Orthorhombic LaCe5CoSn2 from first principles

This crystal was modelled from La6CoSn2 (P-62m) by replacing 83.3% of the La by Ce in an ordered pattern.

PBEsol: plane-wave DFT (our DFT code), gave the structure

Computing times, on virtual CPUs of a shared AMD EPYC server
Method | k-points | One run
PBEsol (our DFT code) | 4×4×7 | 82 s on 6 CPUs
One run is the wall time to compute the 9-atom cell from scratch, at fixed geometry with those k-points, plus any analysis of its bands, orbitals and charges, which differs between methods.

The cell's proportions changed by 29% as it relaxed. The density of states is a broadened average over interpolated bands, and can be 20% or more from the value at the Fermi level itself. The spins were started parallel, and another order may lie lower.

The crystal is orthorhombic (Amm2). Its primitive cell in POSCAR format:
LaCe5CoSn2
1.0
-4.4 7.3288 0
-4.4 -7.3288 0
0 0 3.5231
Co Sn Ce La
1 2 5 1
Direct
0.9749 0.9749 0
0.3375 0.6593 0.5
0.6593 0.3375 0.5
0.4142 0.9967 0
0.6354 0.6354 0
0.9967 0.4142 0
0.7509 0.9987 0.5
0.9987 0.7509 0.5
0.2325 0.2325 0.5

Formation energy (eV/atom): PBEsol gives −0.317
Spin moment per atom (μB): PBEsol gives 0.08
Volume per atom (Å³): PBEsol gives 25.25
Density of states within 0.4 eV of E_F (states/eV per atom): PBEsol gives 3.54

It has no band gap in PBEsol, and the states at the Fermi level are mainly Ce f. PBEsol in the program GPAW has no result, as it didn't converge within the allowed steps. r2SCAN in the program GPAW has no result, as it didn't converge within the allowed steps.